Relaxed structures: CuAsS

One point defect at a time was put into CuAsS: S vacancy; Cu-on-S antisite; As vacancy. The perfect cell has 24 atoms. Its lattice was held, and the atoms relaxed.

A neutral S vacancy in CuAsS (Pnma), 24-atom cell, relaxed in PBEsol (VASP):
23
Lattice="0 5.3672 3.7588 0 -5.3672 3.7588 11.2628 0 0" pbc="T T T"
Cu 9.378 0.464 0.829
As 5.458 0.839 0.829
S 3.692 -1.727 2.649
As 0.063 3.422 2.607
Cu 7.608 -2.338 2.72
S 9.304 -0.88 2.68
As 5.799 -0.801 2.705
Cu 7.608 3.029 2.696
As 0.063 -1.945 2.809
S 3.692 3.64 2.767
Cu 1.896 -0.579 3.148
As 0.122 -3.666 4.587
S 7.547 -3.594 4.587
Cu 3.927 -2.754 4.587
Cu 9.254 0.317 4.587
As 5.473 0.817 4.587
S 1.868 1.056 4.587
S 7.525 1.788 4.587
As 11.009 1.917 4.587
Cu 3.698 2.339 4.587
Cu 1.896 -0.579 6.027
S 9.304 -0.88 6.494
As 5.799 -0.801 6.47

A neutral Cu-on-S antisite in CuAsS (Pnma), 24-atom cell, relaxed in PBEsol (VASP):
24
Lattice="0 5.3672 3.7588 0 -5.3672 3.7588 11.2628 0 0" pbc="T T T"
Cu 9.319 0.403 0.829
Cu 2.198 0.782 0.829
As 5.371 0.815 0.829
Cu 7.595 -2.346 2.729
S 3.692 -1.723 2.654
S 9.312 -0.902 2.697
As 5.788 -0.793 2.706
Cu 7.595 3.021 2.688
As 0.098 3.453 2.652
As 0.098 -1.915 2.764
S 3.692 3.644 2.762
Cu 1.914 -0.446 2.949
As 0.049 -3.66 4.587
S 7.529 -3.61 4.587
Cu 3.856 -2.785 4.587
Cu 9.244 0.331 4.587
As 5.453 0.811 4.587
S 1.868 1.024 4.587
S 7.508 1.784 4.587
As 11.018 1.912 4.587
Cu 3.68 2.341 4.587
Cu 1.914 -0.446 6.226
S 9.312 -0.902 6.478
As 5.788 -0.793 6.469
